Relaxed structures: InAl2As3

In InAl2As3, one As atom in 24 (site 2 of 6) was replaced by P or Ge. All runs used one cell of 48 atoms, in which the atoms and the lattice relaxed.

P substituting for As (site 2 of 6) in InAl2As3 (P3m1), 1 in 24, relaxed in r2SCAN (VASP):
{"group": "P3m1", "cell": {"a": 8.189, "c": 20.267}, "sites": [["Al", "1a", 0, 0, 0.339], ["Al", "1a", 0, 0, 0.6604], ["Al", "1a", 0, 0, 0], ["Al", "1c", "2/3", "1/3", 0.5005], ["Al", "3d", 0.0003, 0.5001, 0.6605], ["Al", "3d", 0.1667, 0.3333, 0.4996], ["Al", "3d", 0.5004, 0.0009, 0.0005], ["Al", "3d", 0.5033, 0.0065, 0.3386], ["As", "1a", 0, 0, 0.1207], ["As", "1a", 0, 0, 0.4608], ["As", "1a", 0, 0, 0.7814], ["As", "1c", "2/3", "1/3", 0.6221], ["As", "1c", "2/3", "1/3", 0.9619], ["As", "3d", 0.0003, 0.5002, 0.7813], ["As", "3d", 0.1667, 0.3335, 0.6215], ["As", "3d", 0.1668, 0.3336, 0.3013], ["As", "3d", 0.1669, 0.3337, 0.9624], ["As", "3d", 0.5005, 0.001, 0.4605], ["As", "3d", 0.501, 0.0021, 0.1216], ["In", "1c", "2/3", "1/3", 0.1745], ["In", "1c", "2/3", "1/3", 0.8316], ["In", "3d", 0.1666, 0.3332, 0.1711], ["In", "3d", 0.1667, 0.3334, 0.832], ["P", "1c", "2/3", "1/3", 0.3019]]}

P substituting for As (site 2 of 6) in InAl2As3 (P3m1), 1 in 24, relaxed in PBEsol (VASP):
{"group": "P3m1", "cell": {"a": 8.188, "c": 20.229}, "sites": [["Al", "1a", 0, 0, 0.3386], ["Al", "1a", 0, 0, 0.6603], ["Al", "1a", 0, 0, 0.9999], ["Al", "1c", "2/3", "1/3", 0.5004], ["Al", "3d", 0.0004, 0.5002, 0.6605], ["Al", "3d", 0.1667, 0.3334, 0.4993], ["Al", "3d", 0.5005, 0.001, 0.0004], ["Al", "3d", 0.5034, 0.0069, 0.3383], ["As", "1a", 0, 0, 0.121], ["As", "1a", 0, 0, 0.4607], ["As", "1a", 0, 0, 0.7818], ["As", "1c", "2/3", "1/3", 0.6224], ["As", "1c", "2/3", "1/3", 0.9617], ["As", "3d", 0.0004, 0.5002, 0.7818], ["As", "3d", 0.1667, 0.3334, 0.6216], ["As", "3d", 0.1669, 0.3338, 0.9624], ["As", "3d", 0.1669, 0.3338, 0.3011], ["As", "3d", 0.5006, 0.0012, 0.4605], ["As", "3d", 0.5012, 0.0023, 0.1219], ["In", "1c", "2/3", "1/3", 0.1748], ["In", "1c", "2/3", "1/3", 0.8316], ["In", "3d", 0.1667, 0.3333, 0.1711], ["In", "3d", 0.1667, 0.3334, 0.8322], ["P", "1c", "2/3", "1/3", 0.3017]]}

Ge substituting for As (site 2 of 6) in InAl2As3 (P3m1), 1 in 24, spin-polarized, relaxed in r2SCAN (VASP):
{"group": "P3m1", "cell": {"a": 8.188, "c": 20.368}, "sites": [["Al", "1a", 0, 0, 0.0003], ["Al", "1a", 0, 0, 0.3389], ["Al", "1a", 0, 0, 0.6603], ["Al", "1c", "2/3", "1/3", 0.4993], ["Al", "3d", 0.0007, 0.5003, 0.9997], ["Al", "3d", 0.1667, 0.3334, 0.5003], ["Al", "3d", 0.5002, 0.0003, 0.6599], ["Al", "3d", 0.5013, 0.0026, 0.3398], ["As", "1a", 0, 0, 0.1209], ["As", "1a", 0, 0, 0.4609], ["As", "1a", 0, 0, 0.7809], ["As", "1c", "2/3", "1/3", 0.6213], ["As", "1c", "2/3", "1/3", 0.9616], ["As", "3d", 0.0017, 0.5009, 0.4616], ["As", "3d", 0.1665, 0.3329, 0.622], ["As", "3d", 0.1665, 0.3329, 0.9614], ["As", "3d", 0.1673, 0.3346, 0.3014], ["As", "3d", 0.5001, 0.0002, 0.7807], ["As", "3d", 0.5014, 0.0027, 0.1197], ["Ge", "1c", "2/3", "1/3", 0.3027], ["In", "1c", "2/3", "1/3", 0.1768], ["In", "1c", "2/3", "1/3", 0.8322], ["In", "3d", 0.1667, 0.3333, 0.832], ["In", "3d", 0.1677, 0.3353, 0.1721]]}

Ge substituting for As (site 2 of 6) in InAl2As3 (P3m1), 1 in 24, spin-polarized, relaxed in PBEsol (VASP):
{"group": "P3m1", "cell": {"a": 8.185, "c": 20.332}, "sites": [["Al", "1a", 0, 0, 0.0004], ["Al", "1a", 0, 0, 0.3384], ["Al", "1a", 0, 0, 0.6604], ["Al", "1c", "2/3", "1/3", 0.4988], ["Al", "3d", 0.0008, 0.5004, 0.9996], ["Al", "3d", 0.1667, 0.3333, 0.5002], ["Al", "3d", 0.5002, 0.0005, 0.6598], ["Al", "3d", 0.5015, 0.0029, 0.3393], ["As", "1a", 0, 0, 0.1213], ["As", "1a", 0, 0, 0.4607], ["As", "1a", 0, 0, 0.7813], ["As", "1c", "2/3", "1/3", 0.6212], ["As", "1c", "2/3", "1/3", 0.9617], ["As", "3d", 0.0019, 0.501, 0.4615], ["As", "3d", 0.1664, 0.3328, 0.9614], ["As", "3d", 0.1664, 0.3329, 0.6221], ["As", "3d", 0.1674, 0.3349, 0.3012], ["As", "3d", 0.5001, 0.0003, 0.7811], ["As", "3d", 0.5017, 0.0033, 0.12], ["Ge", "1c", "2/3", "1/3", 0.3029], ["In", "1c", "2/3", "1/3", 0.1771], ["In", "1c", "2/3", "1/3", 0.8325], ["In", "3d", 0.1667, 0.3334, 0.8322], ["In", "3d", 0.1678, 0.3357, 0.1721]]}
